Tetragonal Cu2SnGeAs4 from first principles

Cu2SnGeAs4 was derived from ZnGeAs2 (I-42d) by replacing Zn by Cu, then replacing 50% of the Ge by Sn in an ordered pattern.

r2SCAN: meta-GGA DFT, gave the structure
HSE06: hybrid DFT, relaxed for itself
PBEsol: plane-wave DFT, relaxed for itself
SevenNet-0: machine-learned potential, relaxed for itself

Computing times, on virtual CPUs of a shared AMD EPYC server
Method | k-points | One run
r2SCAN | 9×9×9 | 4.8 min on 1 CPU
PBEsol | 9×9×9 | 2.1 min on 1 CPU
r2SCAN (second run) | 9×9×9 | 1.7 min on 1 CPU
HSE06 | 7×7×7 | 64 s on 12 CPUs
SevenNet-0 | n/a | under 1 s on 1 CPU
One run is the wall time to compute the 8-atom cell from scratch, at fixed geometry with those k-points, plus any analysis of its bands, orbitals and charges, which differs between methods.

HSE06 tends to make a metal's bands too wide and its moments too large, so a GGA is often nearer to measurement. The density of states is a broadened average over interpolated bands, and can be 20% or more from the value at the Fermi level itself.

Tetragonal, I-4 (No. 82), with a = 5.660 Å, c = 11.237 Å
Cu 2c (0, 1/2, 1/4), 2a (0, 0, 0)
Sn 2d (1/2, 0, 1/4)
Ge 2b (0, 0, 1/2)
As 8g (0.235, 0.279, 0.3818)

Property | r2SCAN | HSE06 | PBEsol | SevenNet-0
Formation energy (eV/atom) | −0.031 | 0.006 | 0.029 | 0.013
Volume per atom (Å³) | 22.50 | 22.69 | 22.22 | 23.63
Bulk modulus (GPa) | n/a | n/a | 73 | 62
Density of states within 0.4 eV of E_F (states/eV per atom) | 0.43 | 0.38 | 0.43 | n/a
Shear modulus (GPa) | n/a | n/a | 15 | 7

It has no band gap in r2SCAN. It has none in HSE06 either.

At 0 K, r2SCAN finds no imaginary vibration at the zone centre. Its r2SCAN energy of mixing from CuGeAs2 and CuSnAs2 in the I-42d structure is +3 meV/atom.